Relaxed structures: NiSi

Shear strain was applied to NiSi between [010] and [100]. The strain is the decrease of the right angle between them, in hundredths of a radian. Only the atoms relaxed in the strained cells.

NiSi (Pmmn), relaxed in r2SCAN (VASP):
{"group": "Pmmn", "origin": 2, "cell": {"a": 2.969, "b": 3.266, "c": 4.668}, "sites": [["Ni", "2a", 0.25, 0.25, 0.8433], ["Si", "2a", 0.25, 0.25, 0.3435]]}

NiSi (Pmmn), relaxed in optPBE-vdW (VASP):
{"group": "Pmmn", "origin": 2, "cell": {"a": 3.087, "b": 3.272, "c": 4.727}, "sites": [["Ni", "2a", 0.25, 0.25, 0.8408], ["Si", "2a", 0.25, 0.25, 0.3412]]}

NiSi (Pmmn), relaxed in optB86b-vdW (VASP):
{"group": "Pmmn", "origin": 2, "cell": {"a": 3.025, "b": 3.264, "c": 4.699}, "sites": [["Ni", "2a", 0.25, 0.25, 0.8423], ["Si", "2a", 0.25, 0.25, 0.3417]]}

NiSi (Pmmn), relaxed in LDA (SIESTA):
{"group": "Pmmn", "origin": 2, "cell": {"a": 2.931, "b": 3.237, "c": 4.652}, "sites": [["Ni", "2a", 0.25, 0.25, 0.8436], ["Si", "2a", 0.25, 0.25, 0.3425]]}

NiSi (Pmmn), +1.8% shear strain between [010] and [100], relaxed in r2SCAN (VASP):
{"group": "P2/c", "cell": {"a": 2.969, "b": 4.668, "c": 4.374, "beta": 131.71}, "sites": [["Ni", "2e", 0, 0.1567, 0.25], ["Si", "2e", 0, 0.3435, 0.75]]}

NiSi (Pmmn), +1.8% shear strain between [010] and [100], relaxed in PBEsol (GPAW):
{"group": "P2/c", "cell": {"a": 2.972, "b": 4.681, "c": 4.377, "beta": 131.72}, "sites": [["Ni", "2e", 0, 0.1566, 0.25], ["Si", "2e", 0, 0.3423, 0.75]]}

NiSi (Pmmn), +1.8% shear strain between [010] and [100], relaxed in optPBE-vdW (VASP):
{"group": "P2/c", "cell": {"a": 3.088, "b": 4.727, "c": 4.458, "beta": 132.8}, "sites": [["Ni", "2e", 0, 0.1592, 0.25], ["Si", "2e", 0, 0.3412, 0.75]]}

NiSi (Pmmn), +1.8% shear strain between [010] and [100], relaxed in optB86b-vdW (VASP):
{"group": "P2/c", "cell": {"a": 3.025, "b": 4.699, "c": 4.41, "beta": 132.27}, "sites": [["Ni", "2e", 0, 0.1576, 0.25], ["Si", "2e", 0, 0.3417, 0.75]]}

NiSi (Pmmn), +1.8% shear strain between [010] and [100], relaxed in LDA (SIESTA):
{"group": "P2/c", "cell": {"a": 2.931, "b": 4.652, "c": 4.328, "beta": 131.58}, "sites": [["Ni", "2e", 0, 0.1564, 0.25], ["Si", "2e", 0, 0.3425, 0.75]]}

NiSi (Pmmn), +3.6% shear strain between [010] and [100], relaxed in r2SCAN (VASP):
{"group": "P2/c", "cell": {"a": 2.969, "b": 4.668, "c": 4.334, "beta": 131.15}, "sites": [["Ni", "2e", 0, 0.1566, 0.25], ["Si", "2e", 0, 0.3436, 0.75]]}

NiSi (Pmmn), +3.6% shear strain between [010] and [100], relaxed in PBEsol (GPAW):
{"group": "P2/c", "cell": {"a": 2.972, "b": 4.681, "c": 4.337, "beta": 131.16}, "sites": [["Ni", "2e", 0, 0.1565, 0.25], ["Si", "2e", 0, 0.3424, 0.75]]}

NiSi (Pmmn), +3.6% shear strain between [010] and [100], relaxed in optPBE-vdW (VASP):
{"group": "P2/c", "cell": {"a": 3.088, "b": 4.727, "c": 4.418, "beta": 132.25}, "sites": [["Ni", "2e", 0, 0.1591, 0.25], ["Si", "2e", 0, 0.3413, 0.75]]}

NiSi (Pmmn), +3.6% shear strain between [010] and [100], relaxed in optB86b-vdW (VASP):
{"group": "P2/c", "cell": {"a": 3.026, "b": 4.699, "c": 4.37, "beta": 131.72}, "sites": [["Ni", "2e", 0, 0.1576, 0.25], ["Si", "2e", 0, 0.3418, 0.75]]}

NiSi (Pmmn), +3.6% shear strain between [010] and [100], relaxed in LDA (SIESTA):
{"group": "P2/c", "cell": {"a": 2.931, "b": 4.652, "c": 4.289, "beta": 131.01}, "sites": [["Ni", "2e", 0, 0.1563, 0.25], ["Si", "2e", 0, 0.3426, 0.75]]}

NiSi (Pmmn), +5.4% shear strain between [010] and [100], relaxed in r2SCAN (VASP):
{"group": "P2/c", "cell": {"a": 2.97, "b": 4.668, "c": 4.295, "beta": 130.58}, "sites": [["Ni", "2e", 0, 0.1565, 0.25], ["Si", "2e", 0, 0.3438, 0.75]]}

NiSi (Pmmn), +5.4% shear strain between [010] and [100], relaxed in PBEsol (GPAW):
{"group": "P2/c", "cell": {"a": 2.973, "b": 4.681, "c": 4.298, "beta": 130.59}, "sites": [["Ni", "2e", 0, 0.1564, 0.25], ["Si", "2e", 0, 0.3426, 0.75]]}

NiSi (Pmmn), +5.4% shear strain between [010] and [100], relaxed in optPBE-vdW (VASP):
{"group": "P2/c", "cell": {"a": 3.089, "b": 4.727, "c": 4.377, "beta": 131.7}, "sites": [["Ni", "2e", 0, 0.1591, 0.25], ["Si", "2e", 0, 0.3415, 0.75]]}

NiSi (Pmmn), +5.4% shear strain between [010] and [100], relaxed in optB86b-vdW (VASP):
{"group": "P2/c", "cell": {"a": 3.026, "b": 4.699, "c": 4.33, "beta": 131.16}, "sites": [["Ni", "2e", 0, 0.1575, 0.25], ["Si", "2e", 0, 0.342, 0.75]]}

NiSi (Pmmn), +5.4% shear strain between [010] and [100], relaxed in LDA (SIESTA):
{"group": "P2/c", "cell": {"a": 2.932, "b": 4.652, "c": 4.25, "beta": 130.45}, "sites": [["Ni", "2e", 0, 0.1563, 0.25], ["Si", "2e", 0, 0.3428, 0.75]]}
